Relaxed structures: Sb2O5

In Sb2O5, every O atom was replaced by S or Se. Each began in the structure of Sb2O5, and the atoms and the lattice relaxed within its symmetry.

Sb2O5 (C2/c), relaxed in PBEsol (our DFT code):
{"group": "C2/c", "cell": {"a": 12.724, "b": 4.827, "c": 5.462, "beta": 103.7}, "sites": [["O", "4e", 0, 0.4226, 0.25], ["O", "8f", 0.1012, 0.0886, 0.9473], ["O", "8f", 0.2025, 0.4197, 0.624], ["Sb", "8f", 0.1379, 0.2395, 0.2805]]}

Sb2O5 (C2/c), relaxed in r2SCAN-L (VASP):
{"group": "C2/c", "cell": {"a": 12.729, "b": 4.823, "c": 5.465, "beta": 103.69}, "sites": [["O", "4e", 0, 0.423, 0.25], ["O", "8f", 0.1016, 0.0879, 0.9477], ["O", "8f", 0.2026, 0.4201, 0.6236], ["Sb", "8f", 0.1379, 0.2403, 0.2802]]}

Sb2O5 (C2/c), relaxed in r2SCAN+D3(BJ)-ATM (our DFT code):
{"group": "C2/c", "cell": {"a": 12.669, "b": 4.792, "c": 5.436, "beta": 103.82}, "sites": [["O", "4e", 0, 0.4207, 0.25], ["O", "8f", 0.1025, 0.0854, 0.9495], ["O", "8f", 0.2026, 0.4206, 0.6237], ["Sb", "8f", 0.1379, 0.2413, 0.2798]]}

Sb2O5 (C2/c), relaxed in r2SCAN0 (our DFT code):
{"group": "C2/c", "cell": {"a": 12.587, "b": 4.751, "c": 5.402, "beta": 103.83}, "sites": [["O", "4e", 0, 0.417, 0.25], ["O", "8f", 0.1045, 0.0821, 0.9535], ["O", "8f", 0.2029, 0.4216, 0.6231], ["Sb", "8f", 0.1383, 0.2426, 0.2803]]}

Sb2O5 (C2/c), relaxed in HSE06 (our DFT code):
{"group": "C2/c", "cell": {"a": 12.674, "b": 4.801, "c": 5.439, "beta": 103.68}, "sites": [["O", "4e", 0, 0.4155, 0.25], ["O", "8f", 0.1043, 0.0832, 0.9546], ["O", "8f", 0.2027, 0.4215, 0.6228], ["Sb", "8f", 0.1384, 0.2409, 0.2821]]}

Sb2O5 (C2/c), relaxed in LDA (CP2K):
{"group": "C2/c", "cell": {"a": 12.715, "b": 4.815, "c": 5.447, "beta": 103.64}, "sites": [["O", "4e", 0, 0.4321, 0.25], ["O", "8f", 0.0984, 0.0956, 0.9389], ["O", "8f", 0.2026, 0.4165, 0.6251], ["Sb", "8f", 0.1368, 0.2388, 0.2782]]}

Sb2S5 (C2/c), unstable to distortion according to a learned potential, relaxed in PBEsol (our DFT code):
{"group": "C2/c", "cell": {"a": 15.355, "b": 6.659, "c": 6.892, "beta": 109.65}, "sites": [["S", "4e", 0, 0.3857, 0.25], ["S", "8f", 0.0842, 0.1407, 0.9482], ["S", "8f", 0.1983, 0.3816, 0.6411], ["Sb", "8f", 0.1387, 0.1628, 0.3365]]}

Sb2S5 (C2/c), unstable to distortion according to a learned potential, relaxed in r2SCAN-L (VASP):
{"group": "C2/c", "cell": {"a": 15.451, "b": 6.902, "c": 6.943, "beta": 109.4}, "sites": [["S", "4e", 0, 0.3728, 0.25], ["S", "8f", 0.0898, 0.132, 0.9573], ["S", "8f", 0.199, 0.3772, 0.639], ["Sb", "8f", 0.1395, 0.1619, 0.3428]]}

Sb2S5 (C2/c), unstable to distortion according to a learned potential, relaxed in r2SCAN+D3(BJ)-ATM (our DFT code):
{"group": "C2/c", "cell": {"a": 15.383, "b": 6.795, "c": 6.912, "beta": 109.26}, "sites": [["S", "4e", 0, 0.3782, 0.25], ["S", "8f", 0.0893, 0.1348, 0.9558], ["S", "8f", 0.1991, 0.3788, 0.6402], ["Sb", "8f", 0.1392, 0.1633, 0.3413]]}

Sb2S5 (C2/c), unstable to distortion according to a learned potential, relaxed in r2SCAN0 (our DFT code):
{"group": "C2/c", "cell": {"a": 15.288, "b": 7.007, "c": 6.898, "beta": 109.22}, "sites": [["S", "4e", 0, 0.3639, 0.75], ["S", "8f", 0.092, 0.1272, 0.4626], ["S", "8f", 0.1994, 0.375, 0.1374], ["Sb", "8f", 0.1398, 0.1599, 0.8469]]}

Sb2S5 (C2/c), unstable to distortion according to a learned potential, relaxed in HSE06 (our DFT code):
{"group": "C2/c", "cell": {"a": 15.34, "b": 7.265, "c": 6.93, "beta": 109.31}, "sites": [["S", "4e", 0, 0.3517, 0.75], ["S", "8f", 0.093, 0.1217, 0.4651], ["S", "8f", 0.1981, 0.3716, 0.1343], ["Sb", "8f", 0.1408, 0.1564, 0.8497]]}

Sb2S5 (C2/c), unstable to distortion according to a learned potential, relaxed in LDA (CP2K):
{"group": "C2/c", "cell": {"a": 15.294, "b": 6.417, "c": 6.828, "beta": 109.41}, "sites": [["S", "4e", 0, 0.4051, 0.25], ["S", "8f", 0.0798, 0.1465, 0.9353], ["S", "8f", 0.1982, 0.3828, 0.6465], ["Sb", "8f", 0.1376, 0.1697, 0.3279]]}

Sb2Se5 (C2/c), unstable to distortion according to a learned potential, relaxed in r2SCAN (our DFT code):
{"group": "C2/c", "cell": {"a": 15.082, "b": 7.083, "c": 7.529, "beta": 97.75}, "sites": [["Sb", "8f", 0.1411, 0.2355, 0.8436], ["Se", "4e", 0, 0.4606, 0.75], ["Se", "8f", 0.0633, 0.0792, 0.4614], ["Se", "8f", 0.1846, 0.3843, 0.1731]]}

Sb2Se5 (C2/c), unstable to distortion according to a learned potential, relaxed in PBEsol (our DFT code):
{"group": "C2/c", "cell": {"a": 14.864, "b": 6.87, "c": 7.198, "beta": 96.19}, "sites": [["Sb", "8f", 0.1424, 0.234, 0.8267], ["Se", "4e", 0, 0.4775, 0.75], ["Se", "8f", 0.0608, 0.0958, 0.4499], ["Se", "8f", 0.1784, 0.3706, 0.1934]]}

Sb2Se5 (C2/c), unstable to distortion according to a learned potential, relaxed in HSE06 (our DFT code):
{"group": "C2/c", "cell": {"a": 14.819, "b": 7.279, "c": 7.572, "beta": 97.35}, "sites": [["Sb", "8f", 0.1415, 0.2312, 0.8528], ["Se", "4e", 0, 0.4494, 0.75], ["Se", "8f", 0.0657, 0.0726, 0.4629], ["Se", "8f", 0.1831, 0.3842, 0.1698]]}
